Relaxed structures: InGaN2

In InGaN2, every Ga atom was replaced by B, Al or Sc. Each began in the structure of InGaN2, and the atoms and the lattice relaxed within its symmetry.

InGaN2 (R3m), relaxed in rev-vdW-DF2 (CP2K):
{"group": "R3m", "cell": {"a": 3.396, "c": 33.538}, "sites": [["Ga", "3a", 0, 0, 0.2529], ["Ga", "3a", 0, 0, 0.9961], ["In", "3a", 0, 0, 0.5031], ["In", "3a", 0, 0, 0.7464], ["N", "3a", 0, 0, 0.1948], ["N", "3a", 0, 0, 0.4385], ["N", "3a", 0, 0, 0.6808], ["N", "3a", 0, 0, 0.9375]]}

InBN2 (R3m), unstable to distortion according to a learned potential, relaxed in PBE (VASP):
{"group": "R3m", "cell": {"a": 3.088, "c": 31.239}, "sites": [["B", "3a", 0, 0, 0.255], ["B", "3a", 0, 0, 0.9874], ["In", "3a", 0, 0, 0.5077], ["In", "3a", 0, 0, 0.7396], ["N", "3a", 0, 0, 0.2085], ["N", "3a", 0, 0, 0.4412], ["N", "3a", 0, 0, 0.6707], ["N", "3a", 0, 0, 0.9398]]}

InBN2 (R3m), unstable to distortion according to a learned potential, relaxed in rev-vdW-DF2 (CP2K):
{"group": "R3m", "cell": {"a": 3.088, "c": 31.355}, "sites": [["B", "3a", 0, 0, 0.2552], ["B", "3a", 0, 0, 0.9874], ["In", "3a", 0, 0, 0.5077], ["In", "3a", 0, 0, 0.7394], ["N", "3a", 0, 0, 0.2087], ["N", "3a", 0, 0, 0.4413], ["N", "3a", 0, 0, 0.6705], ["N", "3a", 0, 0, 0.9398]]}

InAlN2 (R3m), relaxed in PBE (VASP):
{"group": "R3m", "cell": {"a": 3.332, "c": 33.134}, "sites": [["Al", "3a", 0, 0, 0.0049], ["Al", "3a", 0, 0, 0.7465], ["In", "3a", 0, 0, 0.2547], ["In", "3a", 0, 0, 0.4962], ["N", "3a", 0, 0, 0.0622], ["N", "3a", 0, 0, 0.3213], ["N", "3a", 0, 0, 0.5613], ["N", "3a", 0, 0, 0.803]]}

InAlN2 (R3m), relaxed in rev-vdW-DF2 (CP2K):
{"group": "R3m", "cell": {"a": 3.331, "c": 33.213}, "sites": [["Al", "3a", 0, 0, 0.0049], ["Al", "3a", 0, 0, 0.7464], ["In", "3a", 0, 0, 0.2549], ["In", "3a", 0, 0, 0.4963], ["N", "3a", 0, 0, 0.0621], ["N", "3a", 0, 0, 0.3215], ["N", "3a", 0, 0, 0.5612], ["N", "3a", 0, 0, 0.8027]]}

InScN2 (R3m), relaxed in PBE (VASP):
{"group": "R3m", "cell": {"a": 3.524, "c": 34.25}, "sites": [["In", "3a", 0, 0, 0.5011], ["In", "3a", 0, 0, 0.7484], ["N", "3a", 0, 0, 0.1903], ["N", "3a", 0, 0, 0.4375], ["N", "3a", 0, 0, 0.6842], ["N", "3a", 0, 0, 0.9376], ["Sc", "3a", 0, 0, 0.2516], ["Sc", "3a", 0, 0, 0.9993]]}

InScN2 (R3m), relaxed in rev-vdW-DF2 (CP2K):
{"group": "R3m", "cell": {"a": 3.52, "c": 34.17}, "sites": [["In", "3a", 0, 0, 0.5014], ["In", "3a", 0, 0, 0.7481], ["N", "3a", 0, 0, 0.1908], ["N", "3a", 0, 0, 0.4375], ["N", "3a", 0, 0, 0.6836], ["N", "3a", 0, 0, 0.9376], ["Sc", "3a", 0, 0, 0.2519], ["Sc", "3a", 0, 0, 0.9991]]}

InAlN2 (R3m), held on the lattice of InGaN2, relaxed in PBE (VASP):
{"group": "R3m", "cell": {"a": 3.393, "c": 33.493}, "sites": [["Al", "3a", 0, 0, 0.2533], ["Al", "3a", 0, 0, 0.9951], ["In", "3a", 0, 0, 0.504], ["In", "3a", 0, 0, 0.7457], ["N", "3a", 0, 0, 0.1968], ["N", "3a", 0, 0, 0.4386], ["N", "3a", 0, 0, 0.6788], ["N", "3a", 0, 0, 0.9377]]}

InAlN2 (R3m), held on the lattice of InGaN2, relaxed in rev-vdW-DF2 (CP2K):
{"group": "R3m", "cell": {"a": 3.396, "c": 33.538}, "sites": [["Al", "3a", 0, 0, 0.2534], ["Al", "3a", 0, 0, 0.9951], ["In", "3a", 0, 0, 0.504], ["In", "3a", 0, 0, 0.7455], ["N", "3a", 0, 0, 0.1969], ["N", "3a", 0, 0, 0.4386], ["N", "3a", 0, 0, 0.6786], ["N", "3a", 0, 0, 0.9378]]}
